Relaxed structures from a DFT study of Na on Zr's site in PbZrO3 (Pbam)

They can include metastable forms and reference structures, such as a clean host or a free molecule. Learned potentials proposed many of the starting structures, and made any amorphous part.

A periodic cell (NaO48Pb16Zr15, charge -3), relaxed in r2SCAN:
80
Lattice="-5.9157 0 8.2202 5.9157 0 8.2202 0 11.8259 0" pbc="T T T"
O -0.179 9.002 1.79
O 0.207 2.569 1.903
Na 1.362 4.454 1.982
Zr -1.461 7.423 2.066
O -0.085 11.72 2.413
O -0.035 6.113 2.485
Pb 1.189 1.703 3.832
Pb 1.568 7.147 3.885
Pb -1.684 4.562 4.014
O -1.359 1.764 4.114
O -1.682 7.854 4.129
O 1.293 9.998 4.115
Pb -1.175 10.462 4.118
O 1.702 4.041 4.23
O -2.88 5.869 5.664
O 0.004 5.92 5.948
O 2.982 5.912 5.885
O -0.053 11.754 5.897
O -2.946 11.795 6.017
Zr 1.543 10.362 6.121
O 3 11.787 6.053
Zr -1.519 1.473 6.152
Zr 4.38 1.469 6.156
Zr 1.425 4.444 6.186
Zr -1.44 7.383 6.155
Zr -4.381 10.351 6.202
O -2.825 3.022 6.444
O -3.206 8.669 6.378
O 0.154 2.834 6.45
O 2.828 8.784 6.465
O -0.147 8.951 6.451
O 3.098 3.022 6.551
O -4.052 4.895 8.063
Pb -1.185 10.303 8.143
O -1.177 1.106 8.232
O 4.732 1.097 8.208
Pb 1.233 1.532 8.174
Pb 4.165 4.38 8.194
O 1.82 4.806 8.247
O -1.792 7.088 8.202
O 4.172 7.058 8.235
Pb 1.764 7.45 8.152
Pb 4.684 10.288 8.209
O -4.727 10.705 8.226
O 1.181 10.693 8.219
Pb -4.704 1.58 8.265
Pb -1.856 4.364 8.282
Pb -4.205 7.275 8.295
O 0.25 2.773 10.046
O 3.159 3.083 9.981
O 2.716 8.727 10.017
O -0.21 9.064 9.999
O -2.636 3.08 10.087
O -3.135 8.748 10.1
Zr -1.51 1.411 10.268
Zr 4.367 1.45 10.257
Zr 1.422 4.44 10.284
Zr -1.406 7.403 10.282
Zr -4.4 10.336 10.287
Zr 1.504 10.351 10.269
O -3.032 0.054 10.403
O 0.024 5.924 10.359
O 2.92 11.805 10.452
O 2.989 5.883 10.674
O -2.91 6.026 10.664
O 0.012 11.82 10.695
Pb -1.958 4.38 12.062
Pb 1.167 1.446 12.323
O -1.343 1.807 12.34
O 1.642 4.043 12.297
O -1.399 7.775 12.333
O 1.3 9.964 12.345
Pb 1.769 7.404 12.393
Pb -1.142 10.278 12.405
O 0.032 0.02 14.013
Zr 1.431 4.439 14.34
O 0.115 6.022 14.27
Zr -1.445 7.351 14.342
O -0.234 9.071 14.616
O 0.136 2.869 14.655

A periodic cell (NaO48Pb16Zr15, charge -1), relaxed in r2SCAN:
80
Lattice="-5.9157 0 8.2202 5.9157 0 8.2202 0 11.8259 0" pbc="T T T"
O -0.306 9.108 1.755
O 0.176 2.595 1.912
Na 1.296 4.536 2.077
Zr -1.447 7.436 2.096
O 0.033 11.719 2.555
O 0.283 6.526 2.753
Pb 1.953 7.373 3.787
Pb 1.215 1.716 3.867
O -1.365 1.767 4.124
O -1.792 7.837 4.137
O 1.416 9.52 4.147
Pb -1.337 10.463 4.064
Pb -1.781 4.492 4.245
O 1.708 4.024 4.259
O 2.593 6.314 5.64
O -3.018 5.92 5.735
O -0.062 11.683 5.827
O -0.191 5.794 6.029
O -2.95 11.807 5.991
O 2.929 11.821 6
Zr 1.513 10.342 6.138
Zr -1.508 1.461 6.155
Zr 4.343 1.47 6.178
Zr 1.36 4.465 6.174
Zr -1.456 7.387 6.158
Zr -4.393 10.374 6.195
O -2.782 3.062 6.385
O -3.189 8.703 6.4
O 0.183 2.808 6.453
O 3.178 3.143 6.496
O -0.106 8.873 6.491
O 2.913 8.901 6.632
O -4.163 4.828 8.091
Pb 1.739 7.454 8.142
Pb -1.199 10.314 8.127
O -1.178 1.07 8.225
O 4.735 1.11 8.221
Pb 1.238 1.568 8.238
O 1.873 4.836 8.207
O 4.198 6.993 8.227
O -1.812 7.097 8.226
Pb -4.222 7.33 8.241
Pb 4.597 10.311 8.154
O -4.663 10.665 8.244
O 1.183 10.664 8.215
Pb -4.703 1.663 8.274
Pb -1.933 4.346 8.292
Pb 4.187 4.347 8.292
O 3.064 2.956 9.945
O 0.193 2.846 10.007
O -2.695 3.01 10.127
O -3.263 8.598 10.123
O 2.711 8.663 10.053
O -0.25 9.098 10.068
Zr -1.328 7.378 10.216
Zr -4.449 10.334 10.243
Zr -1.504 1.389 10.266
Zr 4.382 1.454 10.283
Zr 1.466 4.438 10.277
Zr 1.524 10.353 10.266
O 0.12 5.988 10.363
O 3.086 11.648 10.444
O -2.926 11.727 10.47
O 3.169 5.765 10.607
O 0.1 0.037 10.665
O -2.841 5.989 10.715
Pb -1.959 4.28 12.086
O -1.323 1.758 12.346
O 1.651 4.064 12.297
O -1.664 7.855 12.312
O 1.358 9.976 12.338
Pb -1.177 10.373 12.313
Pb 1.157 1.498 12.427
Pb 1.773 7.488 12.387
O -0.01 11.804 14.05
O -0.126 5.894 14.222
Zr 1.338 4.479 14.355
Zr -1.46 7.431 14.384
O 0.186 2.784 14.598
O -0.174 8.978 14.592

A periodic cell (NaO48Pb16Zr15, charge -2, atomic moments summing to 0.9 μB), relaxed in r2SCAN:
80
Lattice="-5.9157 0 8.2202 5.9157 0 8.2202 0 11.8259 0" pbc="T T T"
O -0.303 9.108 1.791
O 0.17 2.597 1.908
Na 1.341 4.472 2.037
Zr -1.47 7.438 2.062
O 0.195 6.359 2.451
O -0.003 11.752 2.489
Pb 1.768 7.255 3.82
Pb 1.185 1.723 3.861
O -1.366 1.779 4.127
O -1.706 7.813 4.128
O 1.297 9.81 4.125
Pb -1.22 10.425 4.068
Pb -1.766 4.515 4.181
O 1.702 4.036 4.251
O -2.957 5.9 5.714
O 2.8 6.097 5.795
O -0.086 11.709 5.877
O -2.993 0.015 6.012
O 2.93 0.011 6.041
O -0.097 5.857 5.996
Zr 1.52 10.361 6.127
Zr -1.521 1.461 6.162
Zr 4.354 1.468 6.174
Zr 1.389 4.458 6.188
Zr -1.452 7.392 6.171
Zr -4.388 10.35 6.2
O -2.782 3.07 6.413
O -3.167 8.713 6.367
O 0.177 2.809 6.455
O 3.155 3.107 6.528
O -0.116 8.903 6.483
O 2.87 8.854 6.531
O -4.11 4.862 8.091
Pb 1.747 7.443 8.108
Pb -1.201 10.32 8.122
O -1.182 1.088 8.236
O 4.736 1.104 8.221
Pb 1.229 1.565 8.221
O 1.843 4.815 8.239
O 4.173 7.028 8.231
O -1.813 7.102 8.229
Pb 4.638 10.309 8.157
O -4.706 10.683 8.238
O 1.169 10.678 8.223
Pb -4.71 1.612 8.285
Pb -1.895 4.354 8.312
Pb 4.171 4.357 8.275
Pb -4.246 7.273 8.302
O 0.19 2.842 10.02
O 3.085 2.997 9.957
O -2.683 3.031 10.117
O 2.663 8.665 10.051
O -0.281 9.121 10.057
O -3.261 8.625 10.166
Zr -1.504 1.402 10.28
Zr 4.367 1.45 10.281
Zr 1.441 4.441 10.289
Zr -1.366 7.391 10.26
Zr -4.431 10.343 10.267
Zr 1.511 10.359 10.265
O 0.099 5.989 10.378
O 3.031 11.693 10.446
O -2.944 11.763 10.437
O 3.1 5.806 10.643
O 0.076 0.039 10.692
O -2.847 5.977 10.693
Pb -1.958 4.324 12.104
O 1.669 4.052 12.307
O -1.518 7.803 12.328
O 1.31 9.966 12.341
Pb -1.16 10.317 12.323
Pb 1.162 1.456 12.432
O -1.34 1.784 12.353
Pb 1.79 7.453 12.362
O -0.012 11.813 14.033
O -0.019 5.937 14.254
Zr 1.384 4.457 14.36
Zr -1.444 7.396 14.352
O 0.182 2.804 14.623
O -0.187 9.011 14.629

A periodic cell (NaO48Pb16Zr15, charge -1), relaxed in r2SCAN:
80
Lattice="-5.9157 0 8.2202 5.9157 0 8.2202 0 11.8259 0" pbc="T T T"
O 0.366 6.593 1.676
O 0.122 2.656 1.881
O -0.402 9.249 1.923
Na 1.337 4.502 1.97
Zr 1.443 10.396 2.044
O 0.015 0.024 2.488
Pb 1.16 1.726 3.851
Pb 1.799 7.348 3.943
Pb -1.223 10.379 4.016
O -1.456 1.798 4.132
Pb -1.727 4.431 4.132
O -1.629 7.766 4.115
O 1.353 9.925 4.084
O 1.659 4.105 4.199
O -2.833 5.825 5.669
O 0.028 0.029 5.869
O 3.015 5.867 5.871
O 0.047 5.971 6.038
O 3.052 11.725 6.034
Zr 1.498 10.371 6.107
O -2.907 11.673 6.108
Zr -1.534 1.405 6.161
Zr 4.375 1.471 6.172
Zr 1.435 4.444 6.176
Zr -1.408 7.336 6.158
Zr -4.429 10.287 6.249
O 2.716 8.711 6.342
O -0.271 9.024 6.378
O 0.101 2.878 6.47
O -2.856 3.004 6.532
O 3.064 2.989 6.541
O -3.442 8.413 6.703
O -4.007 5.065 8.038
Pb 1.718 7.452 8.097
O 4.722 1.043 8.211
O -1.173 1.081 8.245
Pb 1.217 1.528 8.152
Pb 4.156 4.405 8.214
O 1.812 4.846 8.249
O 4.096 7.145 8.177
Pb -1.213 10.3 8.185
Pb 4.553 10.344 8.177
O 1.184 10.603 8.224
O -4.835 10.692 8.236
Pb -4.715 1.585 8.299
Pb -1.744 4.233 8.277
O -1.672 7.071 8.254
Pb -3.92 7.121 8.562
O 3.083 2.994 9.913
O 0.19 2.861 10.007
O -3.297 8.649 9.956
O 2.689 8.645 10.027
O -2.696 3.008 10.054
O -0.263 9.108 10.103
Zr 4.456 7.472 10.226
Zr -1.497 1.387 10.289
Zr 4.358 1.448 10.263
Zr 1.494 4.391 10.265
Zr -1.243 7.343 10.326
Zr 1.513 10.316 10.299
O 3.04 11.666 10.437
O -2.958 11.786 10.398
O -2.833 6.02 10.518
O 0.224 6.01 10.509
O 3.239 5.756 10.598
O 0.11 0.038 10.705
Pb -2 4.346 12.04
O 1.758 4.045 12.31
O -1.641 7.78 12.306
Pb 1.189 1.364 12.368
O -1.311 1.801 12.353
Pb 1.782 7.334 12.403
O 1.427 9.917 12.39
Pb -1.201 10.299 12.471
O 0.078 0.015 14.012
O 0.128 6.028 14.19
Zr 1.428 4.439 14.316
Zr -1.444 7.336 14.358
O -0.33 9.105 14.51
O 0.129 2.897 14.705

A periodic cell (NaO48Pb16Zr15, charge -2, atomic moments summing to 0.8 μB), relaxed in r2SCAN:
80
Lattice="-5.9157 0 8.2202 5.9157 0 8.2202 0 11.8259 0" pbc="T T T"
O -0.296 9.139 1.795
O 0.177 2.582 1.888
Na 1.348 4.414 2.038
Zr 1.46 10.368 2.04
O 0.243 6.376 2.054
O -0.048 11.774 2.471
Pb 1.168 1.692 3.852
Pb 1.729 7.289 3.975
O -1.403 1.821 4.111
Pb -1.747 4.498 4.132
O -1.592 7.745 4.099
O 1.299 9.951 4.096
Pb -1.192 10.409 4.081
O 1.709 4.054 4.225
O -2.874 5.863 5.699
O -0.058 11.777 5.845
O 2.981 5.928 5.87
O 0.017 5.931 6.01
O -2.972 11.817 6.002
O 3.001 11.794 6.025
Zr -1.522 1.46 6.147
Zr 1.527 10.384 6.107
Zr 4.373 1.484 6.156
Zr 1.434 4.453 6.181
Zr -1.433 7.379 6.182
Zr -4.381 10.335 6.206
O -3.19 8.678 6.274
O 2.793 8.779 6.393
O -0.163 8.971 6.424
O 0.145 2.851 6.46
O -2.808 3.064 6.454
O 3.101 3.033 6.561
O -4.071 4.898 8.091
Pb 1.749 7.454 8.097
Pb -1.2 10.301 8.132
O -1.191 1.106 8.223
O 4.74 1.077 8.201
Pb 1.231 1.564 8.196
Pb 4.16 4.394 8.234
O 1.825 4.841 8.244
O -1.756 7.127 8.228
O 4.151 7.117 8.189
Pb 4.628 10.309 8.168
O -4.758 10.72 8.21
O 1.168 10.677 8.203
Pb -4.708 1.591 8.263
Pb -1.789 4.309 8.277
Pb -4.149 7.041 8.7
O 3.102 3.019 9.919
O 0.205 2.855 10.005
O 2.695 8.703 10.014
O -0.262 9.115 10.023
O -2.656 3.062 10.06
O -3.245 8.68 10.076
Zr -1.511 1.401 10.267
Zr 4.36 1.451 10.254
Zr 1.466 4.439 10.273
Zr -1.312 7.386 10.293
Zr 4.44 7.452 10.259
Zr 1.504 10.351 10.26
O -3.014 0.018 10.395
O 0.122 5.982 10.411
O 2.981 11.737 10.441
O -2.888 6.031 10.533
O 3.145 5.794 10.599
O 0.062 0.052 10.676
Pb -1.971 4.347 12.035
O -1.357 1.836 12.334
O 1.737 4.058 12.3
O -1.551 7.774 12.31
O 1.298 9.982 12.329
Pb 1.189 1.399 12.357
Pb -1.155 10.306 12.427
Pb 1.802 7.457 12.48
O 0.032 0.036 13.981
O 0.12 6.026 14.209
Zr 1.42 4.453 14.323
Zr -1.427 7.353 14.352
O -0.253 9.089 14.538
O 0.146 2.881 14.642

A periodic cell (NaO96Pb32Zr31, charge -3), relaxed in r2SCAN:
160
Lattice="0 11.8259 -8.2202 0 -11.8259 -8.2202 -11.8314 0 -8.2202" pbc="T T T"
O -8.945 0.048 -22.514
Pb -10.617 1.744 -20.826
O -10.521 -1.813 -20.557
O -10.169 4.015 -20.437
O -5.889 0.007 -18.863
O -11.793 -5.874 -18.732
O -8.809 -0.073 -18.576
Zr -10.41 -7.383 -18.527
Zr -10.291 -1.465 -18.506
Zr -7.464 1.473 -18.506
Zr -10.403 4.457 -18.47
O -9.11 -3.155 -18.318
O -6.141 -2.779 -18.292
O -11.684 -8.957 -18.232
O -5.753 2.833 -18.238
O -11.697 2.862 -18.171
O -8.742 3.024 -18.123
O -9.971 -6.912 -16.61
O -7.692 -4.731 -16.464
Pb -7.144 -1.523 -16.463
O -4.725 -1.127 -16.454
O -1.218 1.133 -16.462
Pb -4.699 1.518 -16.464
Pb -7.65 4.393 -16.45
Pb -10.064 7.471 -16.455
Pb -10.621 -10.257 -16.4
Pb -7.767 -7.432 -16.379
Pb -10.073 -4.494 -16.422
O -10.643 -1.171 -16.432
O -7.062 1.098 -16.442
Pb -10.603 1.541 -16.446
O -10.038 4.831 -16.418
O -7.684 7.054 -16.437
O -6.086 -2.792 -14.688
O -11.635 2.829 -14.669
O -5.72 2.817 -14.666
O -8.677 3.086 -14.681
O -2.758 3.106 -14.657
O -9.039 8.755 -14.655
O -8.548 -8.747 -14.583
O -9.023 -3.05 -14.592
O -3.137 -3.096 -14.627
O -11.609 -9.289 -14.541
Na -10.48 -7.358 -14.475
Zr -4.491 -7.386 -14.406
Zr -7.325 -4.425 -14.362
Zr -10.289 -1.482 -14.382
Zr -4.398 -1.475 -14.389
Zr -7.441 1.466 -14.395
Zr -1.56 1.458 -14.396
Zr -4.483 4.439 -14.376
Zr -10.403 4.451 -14.388
Zr -7.333 7.383 -14.397
Zr -10.311 10.356 -14.383
O -5.888 -5.902 -14.306
O -5.899 5.92 -14.279
O -8.895 0.03 -14.24
O -3.024 0.008 -14.206
O -0.163 -0.205 -14.118
O -2.962 -5.923 -14.015
O -8.83 -5.789 -13.973
O -11.815 0.043 -14.005
O -5.934 -0.015 -14
O -8.858 5.918 -14.002
O -2.958 5.913 -13.978
Pb -7.886 -7.447 -12.592
Pb -10.281 -4.685 -12.539
Pb -1.602 4.634 -12.461
Pb -4.771 -10.343 -12.381
Pb -1.797 -7.358 -12.357
O -10.152 4.042 -12.367
O -4.352 4.059 -12.353
O -7.494 7.784 -12.351
O -7.276 -10.056 -12.326
O -4.276 -7.735 -12.333
Pb -4.138 -4.443 -12.323
O -1.628 -4.081 -12.346
O -7.275 -4.03 -12.326
O -4.616 -1.878 -12.331
O -10.528 -1.79 -12.33
Pb -7.095 -1.472 -12.34
Pb -1.17 -1.392 -12.298
Pb -10.642 1.42 -12.346
Pb -4.745 1.467 -12.312
O -7.248 1.83 -12.348
O -1.315 1.758 -12.332
Pb -7.703 4.453 -12.346
Pb -10.032 7.393 -12.297
Pb -4.137 7.405 -12.326
O -4.596 9.976 -12.331
Pb -7.06 10.341 -12.262
O -8.828 5.918 -10.774
O -11.817 0.039 -10.655
O -5.931 -0.027 -10.678
O -2.916 5.872 -10.71
O -8.889 -5.883 -10.622
O -2.932 -5.934 -10.644
O -0.075 -0.093 -10.524
O -8.871 0.006 -10.462
O -0.024 5.919 -10.511
O -2.997 0.029 -10.432
O -5.873 5.938 -10.426
Zr -1.528 -10.357 -10.293
Zr -4.505 -7.38 -10.295
O -5.844 -5.851 -10.339
Zr -7.372 -4.471 -10.335
Zr -1.414 -4.441 -10.293
Zr -10.293 -1.472 -10.297
Zr -4.393 -1.469 -10.277
Zr -7.455 1.473 -10.289
Zr -1.508 1.483 -10.302
Zr -4.461 4.435 -10.323
Zr -7.33 7.367 -10.291
Zr -1.444 7.413 -10.274
Zr -4.367 10.37 -10.279
O -3.15 -3.103 -10.06
O -5.69 2.781 -10.097
O -8.683 3.087 -10.067
O -2.785 -8.738 -10.011
O -8.966 -2.998 -9.959
O -0.174 -2.851 -10.032
O -2.81 3.045 -9.968
O -3.193 8.697 -10.023
O -0.177 9.005 -10.031
O -6.067 -2.842 -9.937
Pb -1.755 -7.448 -8.259
Pb -4.238 -4.404 -8.276
Pb -7.17 -1.6 -8.272
Pb -1.185 -1.46 -8.304
Pb -4.655 1.529 -8.281
O -4.106 -7.038 -8.229
O -1.751 -4.781 -8.229
O -10.655 -1.116 -8.235
O -4.703 -1.082 -8.227
O -1.206 1.117 -8.209
O -7.068 1.161 -8.244
Pb -1.733 4.366 -8.249
O -4.136 4.778 -8.235
O -1.798 7.032 -8.233
Pb -4.19 7.418 -8.194
Pb -1.176 10.336 -8.147
O -6.093 -2.825 -6.477
O -0.113 8.895 -6.494
O -3.215 -3.104 -6.41
O -2.741 3.113 -6.419
O -0.232 -2.745 -6.344
O -5.647 2.751 -6.341
Zr -1.475 -4.378 -6.194
Zr -4.396 -1.46 -6.187
Zr -7.424 1.416 -6.2
Zr -1.529 1.47 -6.168
Zr -1.419 7.372 -6.167
O -2.962 0.009 -5.99
O -0.028 5.872 -5.991
O -5.913 -0.03 -5.756
O -0.098 -5.731 -5.694
O -1.724 -3.983 -4.086
Pb -1.159 -1.457 -4.149
O -1.328 1.862 -4.117
O -2.944 -0.009 -2.232

A periodic cell (NaO96Pb32Zr31, charge -1), relaxed in r2SCAN:
160
Lattice="0 11.8259 -8.2202 0 -11.8259 -8.2202 -11.8314 0 -8.2202" pbc="T T T"
O -8.89 -0.007 -22.516
Pb -10.622 1.736 -20.83
O -10.5 -1.832 -20.566
O -10.167 3.972 -20.428
O -5.904 -0.017 -18.85
O -8.817 -0.06 -18.568
Zr -10.431 -7.39 -18.52
Zr -10.293 -1.472 -18.524
Zr -7.471 1.485 -18.493
Zr -10.46 4.472 -18.503
O -9.085 -3.143 -18.318
O -6.136 -2.804 -18.32
O -11.681 2.846 -18.181
O -5.724 2.785 -18.23
O -8.686 3.112 -18.185
O -10.02 -6.955 -16.583
O -7.69 -4.731 -16.461
Pb -10.115 -4.486 -16.476
Pb -7.147 -1.488 -16.505
O -1.187 1.099 -16.478
Pb -10.6 1.555 -16.483
O -10.011 4.809 -16.459
O -7.717 6.957 -16.484
Pb -10.107 7.456 -16.465
Pb -10.613 -10.225 -16.358
Pb -7.813 -7.476 -16.372
O -10.598 -1.203 -16.419
O -4.746 -1.176 -16.446
O -7.098 1.082 -16.43
Pb -4.704 1.537 -16.41
Pb -7.617 4.351 -16.393
O -11.64 2.806 -14.691
O -5.759 2.838 -14.657
O -8.716 3.028 -14.669
O -2.837 3.007 -14.717
O -9.036 8.723 -14.683
O -8.572 -8.78 -14.551
O -9.158 -3.195 -14.559
O -3.178 -3.149 -14.604
O -6.147 -2.765 -14.607
O -11.64 -9.254 -14.541
Na -10.552 -7.274 -14.396
Zr -7.252 -4.457 -14.447
Zr -10.361 -1.492 -14.423
Zr -4.395 -1.479 -14.375
Zr -7.461 1.433 -14.379
Zr -1.558 1.446 -14.4
Zr -10.398 4.428 -14.41
Zr -4.471 4.426 -14.368
Zr -7.331 7.356 -14.427
Zr -10.289 10.341 -14.387
O -5.863 -5.905 -14.273
O -5.849 5.937 -14.294
O -8.854 -0.089 -14.161
O -2.959 -0.069 -14.23
O -0.124 -0.197 -14.134
O -2.953 -5.967 -13.99
O -5.898 0.007 -14.012
O -2.822 5.826 -14.028
O -8.842 5.879 -14.026
O -8.782 -5.822 -13.948
O -11.744 -0.004 -13.873
O -11.572 -5.289 -13.683
Pb -9.886 -4.445 -12.66
Pb -7.887 -7.524 -12.583
Pb -4.087 -4.441 -12.366
Pb -7.141 -1.443 -12.395
Pb -1.158 -1.413 -12.353
O -10.174 4.068 -12.373
O -7.511 7.745 -12.378
Pb -4.758 -10.348 -12.31
O -7.254 -10.077 -12.319
O -4.293 -7.764 -12.312
Pb -1.807 -7.388 -12.287
O -1.66 -4.11 -12.331
O -7.555 -3.984 -12.348
O -10.419 -2.32 -12.297
O -4.574 -1.868 -12.326
Pb -10.616 1.447 -12.283
Pb -4.758 1.467 -12.267
O -1.334 1.733 -12.331
O -7.249 1.799 -12.339
O -4.282 4.057 -12.34
Pb -7.729 4.431 -12.308
Pb -10.037 7.364 -12.348
Pb -4.167 7.417 -12.335
O -4.574 9.941 -12.328
Pb -7.058 10.338 -12.269
Pb -1.778 4.49 -12.215
O -9.228 -5.558 -10.845
O -11.813 -0.066 -10.763
O -8.875 5.921 -10.751
O -3.005 5.889 -10.665
O -2.989 -5.924 -10.604
O -5.949 -0.053 -10.643
O -0.03 -5.941 -10.504
O -0.073 -0.109 -10.529
O -8.922 -0.018 -10.544
O -6.019 -5.957 -10.388
O -3.02 0.046 -10.42
O -0.197 5.792 -10.398
O -5.95 5.882 -10.438
Zr -4.556 -7.366 -10.289
Zr -7.369 -4.415 -10.299
Zr -1.42 -4.45 -10.262
Zr -10.332 -1.523 -10.262
Zr -4.39 -1.48 -10.29
Zr -7.485 1.428 -10.292
Zr -1.507 1.443 -10.29
Zr -4.524 4.438 -10.279
Zr -7.354 7.372 -10.312
Zr -1.46 7.404 -10.267
Zr -4.375 10.36 -10.266
O -5.688 2.74 -10.115
O -8.675 3.084 -10.079
O -2.749 3.094 -10.063
O -2.769 -8.761 -10.03
O -3.107 -3.079 -9.999
O -6.051 -2.899 -9.974
O -0.137 -2.895 -10.024
O -11.643 2.793 -10.05
O -3.191 8.701 -9.978
O -0.143 8.918 -9.948
O -8.91 -2.935 -9.834
Pb -7.18 -1.583 -8.262
Pb -1.249 -1.508 -8.337
Pb -4.679 1.514 -8.28
Pb -1.725 4.381 -8.267
Pb -1.804 -7.478 -8.246
O -4.131 -7.067 -8.231
O -1.679 -4.783 -8.175
Pb -4.178 -4.411 -8.227
O -10.648 -1.135 -8.242
O -4.683 -1.117 -8.225
O -7.083 1.149 -8.247
O -1.178 1.086 -8.197
O -4.153 4.712 -8.227
O -1.837 7 -8.211
Pb -4.174 7.417 -8.209
Pb -1.19 10.318 -8.111
O -6.086 -2.854 -6.492
O -0.137 8.892 -6.453
O -3.203 -3.149 -6.381
O -0.345 -2.642 -6.381
O -2.77 3.04 -6.397
O -5.668 2.745 -6.35
Zr -4.393 -1.473 -6.192
Zr -7.405 1.402 -6.189
Zr -1.504 1.477 -6.16
Zr -4.475 4.398 -6.166
Zr -1.42 7.335 -6.163
Zr -1.443 -4.373 -6.113
O -2.86 -0.094 -5.957
O -0.006 5.867 -6.014
O -5.876 -0.04 -5.76
Pb -1.341 -1.393 -4.19
O -1.81 -3.98 -4.056
O -1.32 1.846 -4.114
O -2.929 -0.039 -2.277
Zr -1.517 1.447 -2.073

A periodic cell (NaO96Pb32Zr31, charge -2, atomic moments summing to 0.9 μB), relaxed in r2SCAN:
160
Lattice="0 11.8259 -8.2202 0 -11.8259 -8.2202 -11.8314 0 -8.2202" pbc="T T T"
O -8.91 0.01 -22.502
Pb -10.629 1.722 -20.823
O -10.514 -1.827 -20.556
O -10.154 3.982 -20.426
O -5.911 -0.015 -18.852
O -8.831 -0.053 -18.564
Zr -10.417 -7.38 -18.513
Zr -10.294 -1.474 -18.507
Zr -7.47 1.472 -18.489
Zr -10.427 4.451 -18.484
O -9.088 -3.137 -18.329
O -6.127 -2.807 -18.286
O -11.654 -8.998 -18.243
O -11.685 2.849 -18.169
O -5.722 2.796 -18.237
O -8.699 3.079 -18.149
O -9.994 -6.929 -16.583
Pb -7.143 -1.508 -16.49
O -1.2 1.114 -16.463
Pb -10.605 1.534 -16.455
Pb -10.074 7.452 -16.475
Pb -10.616 -10.245 -16.374
Pb -7.787 -7.45 -16.36
O -7.705 -4.718 -16.443
Pb -10.115 -4.512 -16.408
O -10.63 -1.183 -16.421
O -4.739 -1.149 -16.444
O -7.08 1.095 -16.426
Pb -4.702 1.519 -16.427
Pb -7.636 4.367 -16.404
O -10.019 4.819 -16.43
O -7.698 7.016 -16.448
O -11.634 2.821 -14.667
O -2.804 3.045 -14.687
O -8.698 3.05 -14.667
O -8.559 -8.764 -14.57
O -3.173 -3.134 -14.611
O -6.142 -2.754 -14.642
O -5.748 2.841 -14.647
O -9.055 8.721 -14.644
O -11.63 -9.271 -14.542
O -9.128 -3.156 -14.511
Zr -4.481 -7.409 -14.387
Na -10.499 -7.343 -14.423
Zr -7.285 -4.439 -14.38
Zr -10.325 -1.486 -14.394
Zr -4.397 -1.479 -14.379
Zr -7.45 1.444 -14.374
Zr -1.557 1.447 -14.395
Zr -10.398 4.443 -14.392
Zr -4.476 4.433 -14.37
Zr -7.33 7.37 -14.405
Zr -10.303 10.347 -14.382
O -5.858 -5.89 -14.289
O -5.862 5.938 -14.264
O -8.866 -0.041 -14.197
O -2.982 -0.045 -14.206
O -0.125 -0.18 -14.092
O -2.947 -5.951 -13.999
O -5.902 0.01 -13.995
O -8.838 5.889 -14.002
O -2.877 5.865 -14.004
O -8.787 -5.821 -13.939
O -11.687 -5.481 -13.921
O -11.771 0.034 -13.934
Pb -7.877 -7.493 -12.558
Pb -10.101 -4.591 -12.594
Pb -7.11 -1.478 -12.365
O -10.163 4.055 -12.36
O -7.501 7.763 -12.353
Pb -4.774 -10.348 -12.324
O -7.269 -10.069 -12.315
O -4.275 -7.752 -12.317
Pb -1.79 -7.369 -12.311
Pb -4.111 -4.453 -12.348
O -1.643 -4.098 -12.336
O -7.357 -4.011 -12.327
O -10.545 -2.005 -12.315
O -4.606 -1.873 -12.323
Pb -1.16 -1.411 -12.327
Pb -10.635 1.463 -12.301
Pb -4.753 1.454 -12.283
O -7.253 1.818 -12.334
O -1.338 1.768 -12.326
O -4.27 4.065 -12.337
Pb -7.716 4.456 -12.319
Pb -1.759 4.512 -12.289
Pb -10.02 7.401 -12.323
Pb -4.147 7.405 -12.315
O -4.589 9.953 -12.327
Pb -7.066 10.337 -12.279
O -8.851 5.915 -10.753
O -9.013 -5.75 -10.721
O -11.82 -0.009 -10.697
O -5.939 -0.036 -10.661
O -2.957 5.888 -10.675
O -2.963 -5.925 -10.625
O -0.003 -5.913 -10.489
O -0.072 -0.091 -10.543
O -8.896 -0.002 -10.494
O -0.08 5.876 -10.463
O -3.014 0.041 -10.422
O -5.908 5.915 -10.432
Zr -1.523 -10.373 -10.284
Zr -4.52 -7.38 -10.281
O -5.92 -5.908 -10.348
Zr -7.355 -4.445 -10.32
Zr -1.415 -4.443 -10.279
Zr -10.307 -1.494 -10.274
Zr -4.392 -1.475 -10.277
Zr -7.469 1.454 -10.284
Zr -1.507 1.454 -10.291
Zr -4.501 4.436 -10.284
Zr -7.354 7.371 -10.282
Zr -1.437 7.402 -10.269
Zr -4.375 10.364 -10.273
O -5.691 2.767 -10.1
O -8.68 3.084 -10.05
O -2.759 -8.735 -10.008
O -3.132 -3.09 -10.026
O -0.158 -2.87 -10.023
O -2.759 3.089 -10.031
O -3.185 8.705 -10.004
O -0.172 8.976 -9.977
O -8.946 -2.976 -9.915
O -6.063 -2.856 -9.946
Pb -4.215 -4.406 -8.263
Pb -7.169 -1.585 -8.261
Pb -1.22 -1.489 -8.313
Pb -4.668 1.516 -8.263
Pb -1.771 -7.46 -8.236
O -4.114 -7.05 -8.219
O -1.734 -4.78 -8.205
O -10.653 -1.129 -8.227
O -4.707 -1.094 -8.221
O -7.066 1.143 -8.239
O -1.187 1.109 -8.197
Pb -1.731 4.366 -8.243
O -4.139 4.741 -8.227
O -1.812 7.02 -8.219
Pb -4.179 7.414 -8.207
Pb -1.186 10.319 -8.142
O -6.106 -2.826 -6.465
O -0.143 8.913 -6.457
O -3.227 -3.128 -6.407
O -0.317 -2.668 -6.375
O -2.748 3.081 -6.407
O -5.658 2.752 -6.349
Zr -1.474 -4.372 -6.158
Zr -4.395 -1.461 -6.181
Zr -7.417 1.411 -6.186
Zr -1.516 1.468 -6.154
Zr -1.419 7.354 -6.163
O -2.917 -0.035 -5.992
O -0.006 5.881 -6.003
O -5.897 -0.032 -5.751
Pb -1.201 -1.455 -4.16
O -1.739 -3.999 -4.075
O -1.324 1.862 -4.107
O -2.959 -0.001 -2.233
